Relaxed structures: Nb2W2Mo

Biaxial strain was applied to Nb2W2Mo in the (001) plane. Positive strain is tensile. Indices refer to the conventional cell of the ordered crystal (Cm). The atoms and the rest of the lattice relaxed, so that the only stress is the imposed one.

Nb2W2Mo (Cm), relaxed in r2SCAN (VASP):
{"group": "Cm", "cell": {"a": 13.192, "b": 4.555, "c": 2.783, "beta": 97.9}, "sites": [["Mo", "2a", 0.1009, 0.5, 0.4034], ["Nb", "2a", 0.0011, 0, 0.0035], ["Nb", "2a", 0.299, 0.5, 0.2036], ["W", "2a", 0.1993, 0, 0.7912], ["W", "2a", 0.3997, 0, 0.5983]]}

Nb2W2Mo (Cm), relaxed in PBEsol (GPAW):
{"group": "Cm", "cell": {"a": 13.1, "b": 4.517, "c": 2.763, "beta": 97.98}, "sites": [["Mo", "2a", 0.1007, 0.5, 0.4022], ["Nb", "2a", 0.0012, 0, 0.0032], ["Nb", "2a", 0.299, 0.5, 0.2029], ["W", "2a", 0.1994, 0, 0.7931], ["W", "2a", 0.3998, 0, 0.5986]]}

Nb2W2Mo (Cm), -3% biaxial strain in the (001) plane, relaxed in r2SCAN (VASP):
{"group": "Cm", "cell": {"a": 12.798, "b": 4.418, "c": 2.901, "beta": 98.08}, "sites": [["Mo", "2a", 0.1008, 0.5, 0.4032], ["Nb", "2a", 0.001, 0, 0.0029], ["Nb", "2a", 0.299, 0.5, 0.2029], ["W", "2a", 0.1993, 0, 0.7919], ["W", "2a", 0.3999, 0, 0.599]]}

Nb2W2Mo (Cm), -3% biaxial strain in the (001) plane, relaxed in PBEsol (GPAW):
{"group": "Cm", "cell": {"a": 12.708, "b": 4.381, "c": 2.869, "beta": 98.02}, "sites": [["Mo", "2a", 0.1007, 0.5, 0.4021], ["Nb", "2a", 0.001, 0, 0.0027], ["Nb", "2a", 0.299, 0.5, 0.2023], ["W", "2a", 0.1993, 0, 0.7935], ["W", "2a", 0.4, 0, 0.5992]]}

Nb2W2Mo (Cm), -1.5% biaxial strain in the (001) plane, relaxed in r2SCAN (VASP):
{"group": "Cm", "cell": {"a": 12.995, "b": 4.486, "c": 2.838, "beta": 97.99}, "sites": [["Mo", "2a", 0.1009, 0.5, 0.4033], ["Nb", "2a", 0.0011, 0, 0.0031], ["Nb", "2a", 0.299, 0.5, 0.2032], ["W", "2a", 0.1993, 0, 0.7916], ["W", "2a", 0.3997, 0, 0.5987]]}

Nb2W2Mo (Cm), -1.5% biaxial strain in the (001) plane, relaxed in PBEsol (GPAW):
{"group": "Cm", "cell": {"a": 12.904, "b": 4.449, "c": 2.813, "beta": 97.98}, "sites": [["Mo", "2a", 0.1007, 0.5, 0.4022], ["Nb", "2a", 0.0011, 0, 0.0029], ["Nb", "2a", 0.299, 0.5, 0.2026], ["W", "2a", 0.1993, 0, 0.7934], ["W", "2a", 0.3999, 0, 0.599]]}

Nb2W2Mo (Cm), +1.5% biaxial strain in the (001) plane, relaxed in r2SCAN (VASP):
{"group": "Cm", "cell": {"a": 13.391, "b": 4.623, "c": 2.742, "beta": 97.98}, "sites": [["Mo", "2a", 0.1009, 0.5, 0.4037], ["Nb", "2a", 0.0012, 0, 0.004], ["Nb", "2a", 0.299, 0.5, 0.2039], ["W", "2a", 0.1994, 0, 0.7905], ["W", "2a", 0.3995, 0, 0.5979]]}

Nb2W2Mo (Cm), +1.5% biaxial strain in the (001) plane, relaxed in PBEsol (GPAW):
{"group": "Cm", "cell": {"a": 13.297, "b": 4.584, "c": 2.725, "beta": 98.07}, "sites": [["Mo", "2a", 0.1007, 0.5, 0.4026], ["Nb", "2a", 0.0012, 0, 0.0036], ["Nb", "2a", 0.2989, 0.5, 0.2031], ["W", "2a", 0.1995, 0, 0.7923], ["W", "2a", 0.3996, 0, 0.5984]]}

Nb2W2Mo (Cm), +3% biaxial strain in the (001) plane, relaxed in r2SCAN (VASP):
{"group": "Cm", "cell": {"a": 13.589, "b": 4.691, "c": 2.71, "beta": 98.16}, "sites": [["Mo", "2a", 0.1009, 0.5, 0.4042], ["Nb", "2a", 0.0012, 0, 0.0043], ["Nb", "2a", 0.299, 0.5, 0.2043], ["W", "2a", 0.1995, 0, 0.7895], ["W", "2a", 0.3994, 0, 0.5977]]}

Nb2W2Mo (Cm), +3% biaxial strain in the (001) plane, relaxed in PBEsol (GPAW):
{"group": "Cm", "cell": {"a": 13.493, "b": 4.652, "c": 2.694, "beta": 98.25}, "sites": [["Mo", "2a", 0.1007, 0.5, 0.4031], ["Nb", "2a", 0.0013, 0, 0.0039], ["Nb", "2a", 0.2989, 0.5, 0.2034], ["W", "2a", 0.1996, 0, 0.7914], ["W", "2a", 0.3995, 0, 0.5982]]}

Nb2W2Mo (Cm), +3% biaxial strain in the (001) plane, other dimensions held, relaxed in r2SCAN (VASP):
{"group": "Cm", "cell": {"a": 13.589, "b": 4.691, "c": 2.784, "beta": 98.13}, "sites": [["Mo", "2a", 0.101, 0.5, 0.4052], ["Nb", "2a", 0.0013, 0, 0.0031], ["Nb", "2a", 0.2989, 0.5, 0.2048], ["W", "2a", 0.1995, 0, 0.7888], ["W", "2a", 0.3993, 0, 0.598]]}

Nb2W2Mo (Cm), +3% biaxial strain in the (001) plane, other dimensions held, relaxed in PBEsol (GPAW):
{"group": "Cm", "cell": {"a": 13.493, "b": 4.652, "c": 2.764, "beta": 98.22}, "sites": [["Mo", "2a", 0.1008, 0.5, 0.4039], ["Nb", "2a", 0.0014, 0, 0.003], ["Nb", "2a", 0.2989, 0.5, 0.2038], ["W", "2a", 0.1995, 0, 0.791], ["W", "2a", 0.3994, 0, 0.5984]]}
